Computed properties of VNbMo6 (P4/mmm)

VNbMo6 was derived from TiNbMo6 (P4/mmm) by replacing Ti by V.

Method
The DFT code relaxed the cell in r2SCAN, with the DFT code's soft PAW datasets, plane waves to 500 eV, Gaussian smearing of 0.1 eV. A copy was also relaxed with PBEsol.

Computing times, on virtual CPUs of a shared AMD EPYC server
Method | k-points | One run
r2SCAN | 8×8×6 | 43 s on 1 CPU
PBEsol | 8×8×6 | 25 s on 1 CPU
One run is the wall time to compute the 8-atom cell from scratch, at fixed geometry with those k-points, plus any analysis of its bands, orbitals and charges, which differs between methods.

The resistivity is only the part that phonons cause in a perfect, ordered crystal, by the Boltzmann equation with harmonic phonons and no thermal expansion. In tests, half of 74 compounds measured 1.1 to 2 times r2SCAN's value, or 1.2 to 2.1 times PBEsol's, in part from their defects. A quarter measured more, carbides often several times as much, and a few about a third less than was computed. The mean over directions is the inverse of the mean conductivity, and is near a polycrystal's value. The density of states is a broadened average over interpolated bands, and can be 20% or more from the value at the Fermi level itself.

Properties
Property | r2SCAN | PBEsol
Formation energy (eV/atom) | −0.087 | −0.084
Volume per atom (Å³) | 15.58 | 15.25
Resistivity from phonons at 300 K (mean over directions), in μΩ cm | 5.75 | 5.80
Bulk modulus (GPa) | n/a | 260
Density of states at E_F (states/eV per atom) | 0.48 | 0.50
Highest phonon at Γ (cm⁻¹) | n/a | 282

It has no band gap in r2SCAN, and the states at the Fermi level are mainly Mo d.

Stability
At 0 K, r2SCAN finds no imaginary vibration in a supercell of 144 atoms.

Structure
data_VNbMo6
_symmetry_space_group_name_H-M 'P4/mmm'
_symmetry_Int_Tables_number 123
_cell_length_a 4.448
_cell_length_b 4.448
_cell_length_c 6.299
_cell_angle_alpha 90
_cell_angle_beta 90
_cell_angle_gamma 90
loop_
_atom_site_label
_atom_site_fract_x
_atom_site_fract_y
_atom_site_fract_z
V1 0 0 0
Nb1 0.5 0.5 0.5
Mo1 0 0 0.5
Mo2 0.5 0.5 0
Mo3 0 0.5 0.2454